CaIn2I4 (C2/m)

This crystal was derived from CaTl2I4 (C2/m) by replacing Tl by In.

We optimised the atoms and lattice with plane-wave PBEsol in VASP, keeping the symmetry. We then ran G0W0@r2SCAN (VASP) on the result. For comparison we relaxed it with the machine-learned potential PET-MAD-S 1.6.

Computing times, on virtual CPUs of a shared Intel Xeon server
Method | k-points | One run
PBEsol (VASP) | 6×6×3 | 4.2 min on 1 CPU
r2SCAN (VASP) | 6×6×3 | 4.2 min on 2 CPUs
HSEsol (VASP) | 4×4×2 | 6.3 min on 12 CPUs
HSE06 (VASP) | 4×4×2 | 12 min on 12 CPUs
G0W0@r2SCAN (VASP) | 4×4×2 | 31 min on 16 CPUs
evGW0@r2SCAN (VASP) | 2×2×1 | 11 min on 2 CPUs
PET-MAD-S 1.6 | n/a | under 1 s on 1 CPU
One run is the wall time to compute the 7-atom cell from scratch, at fixed geometry with those k-points, plus any analysis of its bands, orbitals and charges, which differs between methods. Semilocal runs correct the energies, forces and stresses of HSEsol (VASP) and HSE06 (VASP) for a coarse k-mesh, and a single run's time leaves them out.

The G0W0@r2SCAN gap is rough, as its basis and k-mesh aren't fully converged. Spin-orbit coupling is left out of the properties listed below, though the crystal holds I. The formation energy's elemental references include the I2 molecule.

The crystal is monoclinic (C2/m). Its primitive cell in extended XYZ format, in Å:
7
Lattice="0 -4.5494 0 -7.3854 2.2747 0.8584 4.7908 0 -8.609" pbc="T T T"
Ca 0 0 0
I -3.203 -2.275 -4.755
I 0.609 0 -2.996
I -2.117 -2.275 -0.39
I -0.477 0 -7.36
In 1.824 -2.275 -5.828
In -4.418 0 -1.923

Ca has 6 I at 3.06 to 3.13 Å.

Property | PBEsol | G0W0@r2SCAN | PET-MAD-S 1.6
Band gap (eV) | 2.27 | 3.59 | n/a
Formation energy (eV/atom) | −1.085 | n/a | −1.223
Volume per atom (Å³) | 38.65 | n/a | 41.81
Bulk modulus (GPa) | 12 | n/a | 8
Harmonic-mean electron mass (m_e) | 0.594 | n/a | n/a

In PBEsol the gap is indirect; the valence edge is mainly I p and In s. The self-consistent evGW0@r2SCAN in the program VASP gives a band gap of 3.68 eV. r2SCAN in the program VASP disagrees on the harmonic-mean electron mass, giving 0.887 m_e.

At 0 K, PBEsol finds no imaginary vibration at the zone centre.